Computed properties of MoWP2O8F2 (P-1)

MoWP2O8F2 was derived from WPO4F (P-1) by replacing 50% of the W by Mo in an ordered pattern.

PBEsol: plane-wave DFT (Quantum ESPRESSO), gave the structure
PET-OMat-S: machine-learned potential, relaxed for itself
r2SCAN: meta-GGA DFT (VASP), at the PBEsol geometry

Computing times, on virtual CPUs of a shared Intel Xeon server
Method | k-points | One run
PBEsol (Quantum ESPRESSO) | 6×6×5 | 10 min on 16 CPUs
r2SCAN (VASP) | 6×6×5 | not given
rMS-RPBEl (VASP) | 6×6×5 | not given
HSE06 (VASP) | 4×4×3 | not given
PET-OMat-S | n/a | under 1 s on 1 CPU
One run is the wall time to compute the 14-atom cell from scratch, at fixed geometry with those k-points, plus any analysis of its bands, orbitals and charges, which differs between methods.

The formation energy's elemental references include orthorhombic P. The density of states is a broadened average over interpolated bands, and can be 20% or more from the value at the Fermi level itself. The spins were started parallel, and another order may lie lower.

data_MoWP2O8F2
_symmetry_space_group_name_H-M 'P-1'
_symmetry_Int_Tables_number 2
_cell_length_a 5.256
_cell_length_b 5.374
_cell_length_c 7.531
_cell_angle_alpha 107.32
_cell_angle_beta 108.53
_cell_angle_gamma 95.81
loop_
_atom_site_label
_atom_site_fract_x
_atom_site_fract_y
_atom_site_fract_z
O1 0.1602 0.2421 0.8871
O2 0.8166 0.2851 0.1113
O3 0.1995 0.6649 0.3843
O4 0.2856 0.3695 0.6312
F1 0.3365 0.1655 0.2631
P1 0.1041 0.4188 0.7611
Mo1 0 0 0
W1 0.5 0.5 0.5

Formation energy (eV/atom): PBEsol gives −2.121
Spin moment per atom (μB): PBEsol gives 0.07, r2SCAN gives 0.07
Volume per atom (Å³): PBEsol gives 13.43, PET-OMat-S gives 14.15
Bulk modulus (GPa): PET-OMat-S gives 54
Density of states within 0.4 eV of E_F (states/eV per atom): PBEsol gives 0.32, r2SCAN gives 0.21

It has no band gap in PBEsol. In VASP, PBEsol converged to another spin state.

At 0 K, PET-OMat-S finds no imaginary vibration in a supercell of 56 atoms.